Relaxed structures: CsAsH2

One point defect at a time was put into CsAsH2: As vacancy; Cs vacancy. The perfect cell has 48 atoms. Its lattice was held, and the atoms relaxed.

CsAsH2 (Cm), relaxed in PBEsol:
{"group": "Cm", "cell": {"a": 7.906, "b": 5.939, "c": 4.293, "beta": 90.96}, "sites": [["As", "2a", 0.0789, 0.5, 0.4994], ["Cs", "2a", 0.4517, 0.5, 0.0006], ["H", "2a", 0.0677, 0.5, 0.8597], ["H", "2a", 0.3845, 0, 0.4693]]}

A neutral Cs vacancy in CsAsH2 (Cm), 48-atom cell, spin-polarized, relaxed in PBEsol:
47
Lattice="7.8281 5.9386 4.5594 -7.8281 5.9386 -4.5594 -8.0478 0 8.3177" pbc="T T T"
As -4.255 5.939 -2.133
H -4.302 5.939 -0.583
Cs -7.433 5.939 -0.476
Cs -3.49 2.834 -0.086
Cs -3.49 9.044 -0.086
H -11.012 5.939 1.629
As -12.556 5.939 1.68
H -7.085 2.577 1.894
H -2.845 5.939 1.896
H -7.085 9.301 1.894
H 0.77 2.377 2.007
As -4.381 5.939 2.004
H 0.77 9.5 2.007
As -0.608 3.043 2.134
As -0.608 8.834 2.134
As 3.276 5.939 2.229
H -12.535 5.939 3.224
H -8.634 3.019 3.389
H -8.634 8.858 3.389
H -4.29 5.939 3.557
H -0.494 3.046 3.68
H -0.494 8.831 3.68
H 3.198 5.939 3.777
Cs -7.398 5.939 3.937
Cs -3.657 2.887 4.172
Cs -3.657 8.99 4.172
Cs 0.196 5.939 4.385
H -7.197 2.651 5.838
H -7.197 9.226 5.838
As -8.631 3.17 6.055
As -8.631 8.707 6.055
H -10.761 5.939 6.232
H -3.043 5.939 6.219
As -4.581 5.939 6.267
As -0.727 2.898 6.399
As -0.727 8.98 6.399
As 3.03 5.939 6.565
H 4.57 5.939 6.599
H -8.535 2.815 7.558
H -8.535 9.062 7.558
H -4.545 5.939 7.818
H 2.98 5.939 8.112
Cs -7.601 5.939 8.306
Cs -3.908 2.901 8.481
Cs -3.908 8.977 8.481
Cs -0.053 5.939 8.832
H -3.233 5.939 10.616
